Relaxed structures: HfC

Hydrostatic pressure was applied to HfC. The atoms and the lattice relaxed at each pressure.

HfC (Fm-3m), at 5 GPa, relaxed in PBEsol (VASP):
{"group": "Fm-3m", "cell": {"a": 4.576}, "sites": [["C", "4b", 0, 0, 0.5], ["Hf", "4a", 0, 0, 0]]}

HfC (Fm-3m), at 10 GPa, relaxed in PBEsol (VASP):
{"group": "Fm-3m", "cell": {"a": 4.55}, "sites": [["C", "4b", 0, 0, 0.5], ["Hf", "4a", 0, 0, 0]]}

HfC (Fm-3m), at 15 GPa, relaxed in PBEsol (VASP):
{"group": "Fm-3m", "cell": {"a": 4.525}, "sites": [["C", "4b", 0, 0, 0.5], ["Hf", "4a", 0, 0, 0]]}

HfC (Fm-3m), at 20 GPa, relaxed in PBEsol (VASP):
{"group": "Fm-3m", "cell": {"a": 4.501}, "sites": [["C", "4b", 0, 0, 0.5], ["Hf", "4a", 0, 0, 0]]}

HfC (Fm-3m), at 20 GPa, relaxed in r2SCAN (VASP):
{"group": "Fm-3m", "cell": {"a": 4.529}, "sites": [["C", "4b", 0, 0, 0.5], ["Hf", "4a", 0, 0, 0]]}
